Relaxed structures: MgS

Hydrostatic pressure was applied to MgS. The atoms and the lattice relaxed at each pressure.

MgS (P42/mnm), relaxed in PBEsol+D3 (GPAW):
{"group": "P4_2/mnm", "cell": {"a": 6.721, "c": 4.065}, "sites": [["Mg", "4f", 0.1744, 0.1744, 0], ["S", "4g", 0.1899, 0.8101, 0]]}

MgS (P42/mnm), relaxed in mBEEF (VASP):
{"group": "P4_2/mnm", "cell": {"a": 6.819, "c": 4.038}, "sites": [["Mg", "4f", 0.1724, 0.1724, 0], ["S", "4g", 0.1882, 0.8118, 0]]}

MgS (P42/mnm), relaxed in optB88-vdW (SIESTA):
{"group": "P4_2/mnm", "cell": {"a": 6.862, "c": 4.142}, "sites": [["Mg", "4f", 0.1748, 0.1748, 0], ["S", "4g", 0.189, 0.811, 0]]}

MgS (P42/mnm), at 2 GPa, relaxed in r2SCAN (VASP):
{"group": "P4_2/mnm", "cell": {"a": 6.695, "c": 4.054}, "sites": [["Mg", "4f", 0.1735, 0.1735, 0], ["S", "4g", 0.1907, 0.8093, 0]]}

MgS (P42/mnm), at 2 GPa, relaxed in PBEsol (VASP):
{"group": "P4_2/mnm", "cell": {"a": 6.668, "c": 4.071}, "sites": [["Mg", "4f", 0.1742, 0.1742, 0], ["S", "4g", 0.1912, 0.8088, 0]]}

MgS (P42/mnm), at 2 GPa, relaxed in PBEsol+D3 (GPAW):
{"group": "P4_2/mnm", "cell": {"a": 6.572, "c": 4.092}, "sites": [["Mg", "4f", 0.1754, 0.1754, 0], ["S", "4g", 0.1935, 0.8065, 0]]}

MgS (P42/mnm), at 2 GPa, relaxed in mBEEF (VASP):
{"group": "P4_2/mnm", "cell": {"a": 6.718, "c": 4.023}, "sites": [["Mg", "4f", 0.1726, 0.1726, 0], ["S", "4g", 0.1897, 0.8103, 0]]}

MgS (P42/mnm), at 2 GPa, relaxed in optB88-vdW (SIESTA):
{"group": "P4_2/mnm", "cell": {"a": 6.711, "c": 4.155}, "sites": [["Mg", "4f", 0.1756, 0.1756, 0], ["S", "4g", 0.1921, 0.8079, 0]]}

MgS (P42/mnm), at 4 GPa, relaxed in r2SCAN (VASP):
{"group": "P4_2/mnm", "cell": {"a": 6.57, "c": 4.071}, "sites": [["Mg", "4f", 0.1744, 0.1744, 0], ["S", "4g", 0.1934, 0.8066, 0]]}

MgS (P42/mnm), at 4 GPa, relaxed in PBEsol (VASP):
{"group": "P4_2/mnm", "cell": {"a": 6.466, "c": 4.149}, "sites": [["Mg", "4f", 0.1765, 0.1765, 0], ["S", "4g", 0.1969, 0.8031, 0]]}

MgS (P42/mnm), at 4 GPa, relaxed in mBEEF (VASP):
{"group": "P4_2/mnm", "cell": {"a": 6.617, "c": 4.02}, "sites": [["Mg", "4f", 0.173, 0.173, 0], ["S", "4g", 0.1916, 0.8084, 0]]}

MgS (P42/mnm), at 4 GPa, relaxed in optB88-vdW (SIESTA):
{"group": "P4_2/mnm", "cell": {"a": 6.505, "c": 4.226}, "sites": [["Mg", "4f", 0.1778, 0.1778, 0], ["S", "4g", 0.198, 0.802, 0]]}

MgS (started in P42/mnm), at 6 GPa, relaxed in r2SCAN (VASP):
{"group": "Fm-3m", "cell": {"a": 5.082}, "sites": [["Mg", "4b", 0, 0, 0.5], ["S", "4a", 0, 0, 0]]}

MgS (started in P42/mnm), at 6 GPa, relaxed in PBEsol (VASP):
{"group": "Fm-3m", "cell": {"a": 5.066}, "sites": [["Mg", "4b", 0, 0, 0.5], ["S", "4a", 0, 0, 0]]}

MgS (started in P42/mnm), at 6 GPa, relaxed in mBEEF (VASP):
{"group": "Fm-3m", "cell": {"a": 5.073}, "sites": [["Mg", "4b", 0, 0, 0.5], ["S", "4a", 0, 0, 0]]}

MgS (started in P42/mnm), at 6 GPa, relaxed in optB88-vdW (SIESTA):
{"group": "Fm-3m", "cell": {"a": 5.13}, "sites": [["Mg", "4b", 0, 0, 0.5], ["S", "4a", 0, 0, 0]]}
